Tetragonal CrBO4 from first principles

The starting structure is a calculated one from the Alexandria database (agm002137960).

The geometry is from r2SCAN (VASP, 520 eV cutoff) under symmetry constraints. Single-point runs followed with the hybrid HSE06 (VASP). Values from PBEsol (GPAW) and the machine-learned potential PET-OMat-S follow a separate relaxation.

Computing times, on virtual CPUs of a shared Intel Xeon server
Method | k-points | One run
r2SCAN (VASP) | 11×11×11 | not given
PBEsol (GPAW) | 11×11×11 | 2.9 min on 8 CPUs
r2SCAN-L (VASP) | 11×11×11 | not given
r2SCAN+rVV10 (VASP) | 11×11×11 | not given
HSE06 (VASP) | 6×6×6 | not given
HSE06+BSE (VASP) | 8×8×8 | not given
PET-OMat-S | n/a | under 1 s on 1 CPU
PBEsol+DMFT (w2dynamics) | 10×10×10 | not given
One run is the wall time to compute the 6-atom cell from scratch, at fixed geometry with those k-points, plus any analysis of its bands, orbitals and charges, which differs between methods. The time of a method with +BSE in its name includes its semilocal bands and screening, but not the run whose gap it borrows. DMFT's k-points and times are for primitive cells, which can have fewer atoms, and one run covers its bands and all the iterations of its loop.

Optical values are for the mean permittivity over polarisations, from direct transitions, broadened by 0.1 eV or more, and lack excitons, local fields and phonons. They have a k-mesh of their own (18×18×18), which can leave them a few per cent off. For HSE06 they come from the transitions of r2SCAN, all moved by the difference between the direct gaps, which can jump by a few tenths of an eV where that gap changes its k-point or its bands. The onset of absorption is not the band gap. In tests on known crystals, it was typically 23% too low in PBEsol and 8% too low in r2SCAN, but 9% too high with the hybrid HSE06. Where d or f shells are partly filled, semilocal DFT can put their empty levels several eV too low, or make an insulator a metal, and the spectrum is then far off. In tests on transparent crystals, the index at 589 nm was typically 11% too high in PBEsol and 6% too high in r2SCAN, and 3 or 4% off with the hybrid HSE06. Bulk CrBO4 was computed with parallel spins. At its relaxed geometry under PBEsol, the lower of two antiparallel starts ends within 15 meV per magnetic atom, so the true order is left open.

data_CrBO4
_symmetry_space_group_name_H-M 'I-4'
_symmetry_Int_Tables_number 82
_cell_length_a 4.507
_cell_length_b 4.507
_cell_length_c 7.294
_cell_angle_alpha 90
_cell_angle_beta 90
_cell_angle_gamma 90
loop_
_atom_site_label
_atom_site_fract_x
_atom_site_fract_y
_atom_site_fract_z
B1 0.5 0 0.25
O1 0.3565 0.228 0.3628
Cr1 0 0 0

Cr has 4 O at 1.71 Å; B has 4 O at 1.47 Å.

At 0 K, PET-OMat-S finds no imaginary vibration in a supercell of 48 atoms.

Band gap (eV): r2SCAN gives 0.45, HSE06 gives 2.42, PBEsol gives 0.04
Formation energy (eV/atom): r2SCAN gives −2.025
Spin moment per atom (μB): r2SCAN gives 0.17, HSE06 gives 0.17, PBEsol gives 0.17
Volume per atom (Å³): r2SCAN gives 12.35, PBEsol gives 12.61, PET-OMat-S gives 13.20
Onset of strong absorption (10 per μm), in eV: r2SCAN gives 2.37, HSE06 gives 2.77
Reflectance at 589 nm (%): r2SCAN gives 20.5, HSE06 gives 13.9, PBEsol gives 15.5

In r2SCAN the valence edge is mainly Cr d and O p; the conduction edge is mainly Cr d and O p. Dynamical mean-field theory (PBEsol+DMFT in w2dynamics; U = 5.7 eV and J = 0.7 eV on Cr d; a static U of 8 eV on O p) describes the paramagnet at 600 K. Such results depend on U and J, and some true Mott insulators stay metals. The paramagnet is a metal whose quasiparticles are damped, so its mass enhancement is rough. It has a mass enhancement of 2.8 and unscreened d moments of up to 1.0 μB. Excitons were added by the Bethe-Salpeter equation (HSE06+BSE, in VASP), on r2SCAN bands moved rigidly to the gap of HSE06. In tests, such excitons' binding energies lay 10 to 90% above those of published calculations. The ions are held still. In a polar crystal their screening weakens the real binding, at times severalfold if it is well under 1 eV. In a magnet the binding energy is rough, and excitons that flip a spin are left out. HSE06's gap is often 1 to 3 eV too narrow in a wide-gap crystal, and about 1 eV in a thin film, which puts the excitons too low by as much, and an index up to 15% too high. In HSE06+BSE, the lowest direct exciton's binding energy is 2.04 eV, the lowest bright exciton's energy is 1.96 eV and the onset of strong absorption is 2.10 eV. The binding energy counts from the smallest direct gap, and that exciton is dark or weak.